Relaxed structures: CH4N2S

Hydrostatic pressure was applied to CH4N2S. The atoms and the lattice relaxed at each pressure.

CH4N2S (P21/c), relaxed in HSE06+D3 (VASP) (doubtful: two programs disagree under rVV10):
{"group": "P2_1/c", "cell": {"a": 4.114, "b": 7.036, "c": 13.223, "beta": 96.57}, "sites": [["C", "4e", 0.0925, 0.1722, 0.1118], ["H", "4e", 0.3182, 0.5348, 0.0898], ["H", "4e", 0.3211, 0.7363, 0.6297], ["H", "4e", 0.3813, 0.1138, 0.3244], ["H", "4e", 0.4004, 0.1876, 0.4462], ["N", "4e", 0.1548, 0.2086, 0.5549], ["N", "4e", 0.4631, 0.6509, 0.112], ["S", "4e", 0.006, 0.0091, 0.1914]]}

CH4N2S (P21/c), relaxed in rVV10 (our DFT code) (doubtful: two programs disagree under rVV10):
{"group": "P2_1/c", "cell": {"a": 4.063, "b": 7.009, "c": 13.174, "beta": 96.76}, "sites": [["C", "4e", 0.0761, 0.1685, 0.113], ["H", "4e", 0.3093, 0.5341, 0.088], ["H", "4e", 0.3131, 0.7354, 0.6307], ["H", "4e", 0.3798, 0.1119, 0.3251], ["H", "4e", 0.4041, 0.1912, 0.4478], ["N", "4e", 0.1409, 0.212, 0.5548], ["N", "4e", 0.4584, 0.6513, 0.1111], ["S", "4e", 0.0141, 0.5044, 0.3055]]}

CH4N2S (P21/c), relaxed in r2SCAN+D3(BJ) (our DFT code) (doubtful: two programs disagree under rVV10):
{"group": "P2_1/c", "cell": {"a": 4.046, "b": 6.989, "c": 13.083, "beta": 96.67}, "sites": [["C", "4e", 0.073, 0.1699, 0.1132], ["H", "4e", 0.3105, 0.5347, 0.088], ["H", "4e", 0.3144, 0.7359, 0.6292], ["H", "4e", 0.3811, 0.1133, 0.3256], ["H", "4e", 0.4035, 0.1898, 0.4483], ["N", "4e", 0.1377, 0.2105, 0.5554], ["N", "4e", 0.459, 0.6512, 0.1105], ["S", "4e", 0.0173, 0.506, 0.306]]}

CH4N2S (P21/c), relaxed in r2SCAN+D4 (our DFT code):
{"group": "P2_1/c", "cell": {"a": 4.066, "b": 7.006, "c": 13.089, "beta": 96.64}, "sites": [["C", "4e", 0.0752, 0.1711, 0.1133], ["H", "4e", 0.3113, 0.5358, 0.0883], ["H", "4e", 0.3156, 0.735, 0.629], ["H", "4e", 0.382, 0.1145, 0.3255], ["H", "4e", 0.4036, 0.1898, 0.4482], ["N", "4e", 0.1397, 0.2093, 0.5557], ["N", "4e", 0.4592, 0.6521, 0.1106], ["S", "4e", 0.0149, 0.5071, 0.3063]]}

CH4N2S (P21/c), at 2 GPa, relaxed in HSE06+D3 (VASP):
{"group": "P2_1/c", "cell": {"a": 3.833, "b": 6.801, "c": 13.082, "beta": 96.05}, "sites": [["C", "4e", 0.0562, 0.1602, 0.1121], ["H", "4e", 0.3131, 0.5209, 0.0879], ["H", "4e", 0.3178, 0.7453, 0.6317], ["H", "4e", 0.3643, 0.098, 0.325], ["H", "4e", 0.3844, 0.1823, 0.4467], ["N", "4e", 0.118, 0.2183, 0.553], ["N", "4e", 0.4697, 0.6393, 0.1116], ["S", "4e", 0.0301, 0.0053, 0.8054]]}

CH4N2S (P21/c), at 2 GPa, relaxed in rVV10 (our DFT code):
{"group": "P2_1/c", "cell": {"a": 3.834, "b": 6.797, "c": 13.024, "beta": 96.7}, "sites": [["C", "4e", 0.0491, 0.1551, 0.1127], ["H", "4e", 0.3047, 0.5189, 0.0859], ["H", "4e", 0.306, 0.7468, 0.633], ["H", "4e", 0.3659, 0.096, 0.3255], ["H", "4e", 0.3956, 0.187, 0.4479], ["N", "4e", 0.1156, 0.2243, 0.5522], ["N", "4e", 0.4613, 0.6391, 0.1109], ["S", "4e", 0.0431, 0.0096, 0.8028]]}

CH4N2S (P21/c), at 2 GPa, relaxed in r2SCAN+D3(BJ) (our DFT code):
{"group": "P2_1/c", "cell": {"a": 3.802, "b": 6.75, "c": 12.982, "beta": 95.95}, "sites": [["C", "4e", 0.0416, 0.156, 0.1129], ["H", "4e", 0.3096, 0.5168, 0.0861], ["H", "4e", 0.3137, 0.749, 0.6315], ["H", "4e", 0.3633, 0.0937, 0.3264], ["H", "4e", 0.386, 0.1821, 0.4483], ["N", "4e", 0.1024, 0.2218, 0.5527], ["N", "4e", 0.4679, 0.636, 0.1102], ["S", "4e", 0.0437, 0.0107, 0.8031]]}

CH4N2S (P21/c), at 2 GPa, relaxed in r2SCAN+D4 (our DFT code):
{"group": "P2_1/c", "cell": {"a": 3.816, "b": 6.766, "c": 12.983, "beta": 96.01}, "sites": [["C", "4e", 0.0436, 0.1568, 0.1129], ["H", "4e", 0.3098, 0.5179, 0.0863], ["H", "4e", 0.3139, 0.7483, 0.6314], ["H", "4e", 0.3646, 0.0948, 0.3261], ["H", "4e", 0.3869, 0.1823, 0.4481], ["N", "4e", 0.1048, 0.2211, 0.5529], ["N", "4e", 0.4674, 0.6368, 0.1104], ["S", "4e", 0.0424, 0.0097, 0.8034]]}

CH4N2S (P21/c), at 4 GPa, relaxed in HSE06+D3 (VASP):
{"group": "P2_1/c", "cell": {"a": 3.672, "b": 6.587, "c": 13.045, "beta": 95.03}, "sites": [["C", "4e", 0.0311, 0.1475, 0.1107], ["H", "4e", 0.3154, 0.5024, 0.0864], ["H", "4e", 0.3161, 0.7408, 0.1335], ["H", "4e", 0.3546, 0.0788, 0.325], ["H", "4e", 0.3675, 0.1737, 0.4454], ["N", "4e", 0.0879, 0.2301, 0.5488], ["N", "4e", 0.477, 0.6236, 0.1119], ["S", "4e", 0.0475, 0.0188, 0.8033]]}

CH4N2S (P21/c), at 4 GPa, relaxed in rVV10 (our DFT code):
{"group": "P2_1/c", "cell": {"a": 3.656, "b": 6.628, "c": 13.035, "beta": 95.61}, "sites": [["C", "4e", 0.0262, 0.144, 0.1116], ["H", "4e", 0.3065, 0.7402, 0.1339], ["H", "4e", 0.3068, 0.502, 0.0847], ["H", "4e", 0.3531, 0.0786, 0.3262], ["H", "4e", 0.3774, 0.1776, 0.4474], ["N", "4e", 0.0858, 0.2338, 0.549], ["N", "4e", 0.4703, 0.6242, 0.1106], ["S", "4e", 0.0577, 0.0222, 0.8014]]}

CH4N2S (P21/c), at 4 GPa, relaxed in r2SCAN+D3(BJ) (our DFT code):
{"group": "P2_1/c", "cell": {"a": 3.646, "b": 6.561, "c": 12.968, "beta": 94.81}, "sites": [["C", "4e", 0.0193, 0.1451, 0.1117], ["H", "4e", 0.3132, 0.0005, 0.5851], ["H", "4e", 0.3151, 0.7382, 0.1328], ["H", "4e", 0.3517, 0.0758, 0.3266], ["H", "4e", 0.3668, 0.1727, 0.4473], ["N", "4e", 0.0725, 0.2308, 0.5493], ["N", "4e", 0.4774, 0.6209, 0.1104], ["S", "4e", 0.0566, 0.0232, 0.8016]]}

CH4N2S (P21/c), at 4 GPa, relaxed in r2SCAN+D4 (our DFT code):
{"group": "P2_1/c", "cell": {"a": 3.655, "b": 6.577, "c": 12.97, "beta": 95.0}, "sites": [["C", "4e", 0.0217, 0.146, 0.1118], ["H", "4e", 0.3124, 0.5011, 0.0851], ["H", "4e", 0.3139, 0.7393, 0.1326], ["H", "4e", 0.3528, 0.0778, 0.3266], ["H", "4e", 0.3696, 0.1739, 0.4475], ["N", "4e", 0.0765, 0.2305, 0.5495], ["N", "4e", 0.4759, 0.6225, 0.1103], ["S", "4e", 0.0563, 0.0219, 0.8017]]}

CH4N2S (P21/c), at 8 GPa, relaxed in HSE06+D3 (VASP) (doubtful: two programs disagree under rVV10):
{"group": "P2_1/c", "cell": {"a": 3.514, "b": 6.329, "c": 12.852, "beta": 94.68}, "sites": [["C", "4e", 0.0106, 0.1349, 0.1108], ["H", "4e", 0.307, 0.7316, 0.1348], ["H", "4e", 0.3112, 0.0128, 0.5835], ["H", "4e", 0.3465, 0.0641, 0.326], ["H", "4e", 0.3607, 0.1714, 0.4462], ["N", "4e", 0.0671, 0.2429, 0.5454], ["N", "4e", 0.4778, 0.6127, 0.1108], ["S", "4e", 0.067, 0.031, 0.799]]}

CH4N2S (P21/c), at 8 GPa, relaxed in rVV10 (our DFT code) (doubtful: two programs disagree under rVV10):
{"group": "P2_1/c", "cell": {"a": 3.522, "b": 6.365, "c": 12.853, "beta": 94.89}, "sites": [["C", "4e", 0.0058, 0.1313, 0.1118], ["H", "4e", 0.3032, 0.73, 0.1356], ["H", "4e", 0.3055, 0.0136, 0.5819], ["H", "4e", 0.3435, 0.0614, 0.3276], ["H", "4e", 0.367, 0.1738, 0.4481], ["N", "4e", 0.0611, 0.2455, 0.5458], ["N", "4e", 0.4747, 0.612, 0.1095], ["S", "4e", 0.0707, 0.0362, 0.7971]]}

CH4N2S (P21/c), at 8 GPa, relaxed in r2SCAN+D3(BJ) (our DFT code) (doubtful: two programs disagree under rVV10):
{"group": "P2_1/c", "cell": {"a": 3.482, "b": 6.282, "c": 12.878, "beta": 93.44}, "sites": [["C", "4e", 0.0056, 0.6323, 0.39], ["H", "4e", 0.3143, 0.7241, 0.1341], ["H", "4e", 0.3181, 0.0223, 0.5836], ["H", "4e", 0.3407, 0.0545, 0.3263], ["H", "4e", 0.344, 0.1621, 0.4462], ["N", "4e", 0.0389, 0.2423, 0.5442], ["N", "4e", 0.4873, 0.6032, 0.1104], ["S", "4e", 0.069, 0.0374, 0.7991]]}

CH4N2S (P21/c), at 8 GPa, relaxed in r2SCAN+D4 (our DFT code):
{"group": "P2_1/c", "cell": {"a": 3.478, "b": 6.306, "c": 12.891, "beta": 93.65}, "sites": [["C", "4e", 0.0031, 0.6331, 0.3896], ["H", "4e", 0.3124, 0.7255, 0.134], ["H", "4e", 0.3162, 0.0199, 0.5834], ["H", "4e", 0.3407, 0.057, 0.3269], ["H", "4e", 0.3479, 0.1642, 0.4467], ["N", "4e", 0.0429, 0.2419, 0.5449], ["N", "4e", 0.4854, 0.6054, 0.1101], ["S", "4e", 0.0689, 0.0363, 0.799]]}
